Tetragonal Sc3Ru2Pt from first principles

Sc3Ru2Pt was modelled from Sc3Ru2Ni (P4/mmm) by replacing Ni by Pt.

How was it computed?
The DFT code relaxed the cell in r2SCAN, with the DFT code's soft PAW datasets, plane waves to 500 eV, Gaussian smearing of 0.1 eV. A copy was also relaxed with the hybrid HSE06.

Computing times, on virtual CPUs of a shared AMD EPYC server
Method | k-points | One run
r2SCAN | 12×12×4 | 32 s on 1 CPU
r2SCAN+rVV10 | 12×12×4 | 39 s on 2 CPUs
HSE06 | 10×10×3 | 50 s on 4 CPUs
One run is the wall time to compute the 6-atom cell from scratch, at fixed geometry with those k-points, plus any analysis of its bands, orbitals and charges, which differs between methods.

In a related crystal, the Drude plasma energy (mean over directions) still moved with a finer grid through the Fermi surface. The plasma energy is the unscreened one, from the bands' slopes on the Fermi surface, which was sampled on a fine grid of its own, and not on the k-mesh. It is not the plasmon's energy, which is shifted by transitions between bands. Among metals that have been measured, Drude fits to optical data mostly come within 10% of such values for simple and noble metals. They are up to about 40% lower for transition metals and their compounds, and lower still for strongly correlated ones. The mean over directions is a root mean square. Spin-orbit coupling can matter with Pt: in tests on metals with 5d elements, it lowered the plasma energy by 5% typically and 17% at most. The resistivity is only the part that phonons cause in a perfect, ordered crystal, by the Boltzmann equation with harmonic phonons and no thermal expansion. In tests, half of 74 compounds measured 1.1 to 2 times r2SCAN's value, or 1.2 to 2.1 times PBEsol's, in part from their defects. A quarter measured more, carbides often several times as much, and a few about a third less than was computed. Spin-orbit coupling is left out, and can matter with Pt: in tests with Ta, W, Re, Ir and Pt, leaving it out put the resistivity 4 to 36% low. The mean over directions is the inverse of the mean conductivity, and is near a polycrystal's value. HSE06 tends to make a metal's bands too wide and its moments too large, so a GGA is often nearer to measurement.

Where are the atoms?
The crystal is tetragonal (P4/mmm). Its primitive cell in fractional coordinates:
a, b, c = 3.238, 3.238, 9.536 Å; α, β, γ = 90°, 90°, 90°
Sc 0 0 0
Sc 0 0 0.3258
Sc 0 0 0.6742
Pt 0.5 0.5 0.5
Ru 0.5 0.5 0.1684
Ru 0.5 0.5 0.8316

What does the calculation predict?
Property | r2SCAN | HSE06
Formation energy (eV/atom) | −0.911 | −1.023
Volume per atom (Å³) | 16.66 | 16.61
Resistivity from phonons at 300 K (mean over directions), in μΩ cm | 6.56 | n/a
Drude plasma energy (mean over directions), in eV | 4.99 | n/a

It has no band gap in r2SCAN, and the states at the Fermi level are mainly Sc d and Ru d. It has none in HSE06 either.

What is known of its stability?
At 0 K, r2SCAN finds no imaginary vibration in a supercell of 192 atoms.